Computed properties of Pb4HgSe5 (I4/mmm)

Pb4HgSe5 was derived from Pb4SnSe5 (I4/mmm; itself made from Pb4SnS5 by substitution) by replacing Sn by Hg.

Method
Structure relaxed by PBEsol in the program VASP. Relaxed separately: the machine-learned potential PET-OMat-S.

Computing times, on virtual CPUs of a shared server
Method | k-points | One run
PBEsol (VASP) | 7×7×7 | 4.9 min on 2 CPUs
LAK (VASP) | 7×7×7 | 12 min on 2 CPUs
HSE03 (VASP) | 4×4×4 | 14 min on 16 CPUs
PET-OMat-S | n/a | under 1 s on 1 CPU
One run is the wall time to compute the 10-atom cell from scratch, at fixed geometry with those k-points, plus any analysis of its bands, orbitals and charges, which differs between methods.

A machine-learned potential finds that this structure, once disturbed, distorts and gains at least 16 meV per atom. The density of states is a broadened average over interpolated bands, and can be 20% or more from the value at the Fermi level itself. The orbitals' densities at the program's own Fermi level add up to more than the PBEsol density of states. Two such values in three are over 10% too low, and some by half.

Structure
The crystal is tetragonal, I4/mmm (No. 139), with a = 4.284 Å, c = 29.891 Å. Its sites are Se 2b (0, 0, 1/2), 4e (0, 0, 0.2994), 4e (0, 0, 0.0940); Hg 2a (0, 0, 0); Pb 4e (0, 0, 0.4030), 4e (0, 0, 0.1990).

Stability
At 0 K, PET-OMat-S finds it unstable, with imaginary vibration at the zone centre (down to 35i cm⁻¹).

Properties
Property | PBEsol | PET-OMat-S
Formation energy (eV/atom) | −0.429 | −0.447
Volume per atom (Å³) | 27.43 | 29.01
Bulk modulus (GPa) | n/a | 45
Density of states at E_F (states/eV per atom) | 0.08 | n/a

It has no band gap in PBEsol. The tight-binding model GFN1-xTB disagrees on the bulk modulus, giving 88 GPa.